Crystal record: NbMoRu6 (P-6m2)

NbMoRu6 was modelled from WMoRu6 (P-6m2; itself made from MoRu3 by substitution) by replacing W by Nb.

Method
Structure relaxed by PBEsol in the program VASP. Relaxed separately: the machine-learned potential MACE-MPA-0.

Computing times, on virtual CPUs of a shared server
Method | k-points | One run
PBEsol (VASP) | 8×8×9 | 3.2 min on 1 CPU
SCAN (VASP) | 8×8×9 | 4.3 min on 2 CPUs
MACE-MPA-0 | n/a | under 1 s on 1 CPU
One run is the wall time to compute the 8-atom cell from scratch, at fixed geometry with those k-points, plus any analysis of its bands, orbitals and charges, which differs between methods.

The density of states is a broadened average over interpolated bands, and can be 20% or more from the value at the Fermi level itself.

Structure
The crystal is hexagonal (P-6m2). Its primitive cell in POSCAR format:
NbMoRu6
1.0
5.4665 0 0
-2.7332 4.7341 0
0 0 4.3351
Mo Ru Nb
1 6 1
Direct
0.3333 0.6667 0.5
0.8351 0.1649 0.5
0.3299 0.1649 0.5
0.8351 0.6701 0.5
0.1667 0.8333 0
0.6667 0.8333 0
0.1667 0.3333 0
0.6667 0.3333 0

Properties
Formation energy (eV/atom): PBEsol gives −0.083, MACE-MPA-0 gives −0.098
Volume per atom (Å³): PBEsol gives 14.02, MACE-MPA-0 gives 14.70
Bulk modulus (GPa): MACE-MPA-0 gives 289
Density of states at E_F (states/eV per atom): PBEsol gives 1.24

It has no band gap in PBEsol, and the states at the Fermi level are mainly Ru d.

Stability
At 0 K, MACE-MPA-0 finds no imaginary vibration in a supercell of 64 atoms.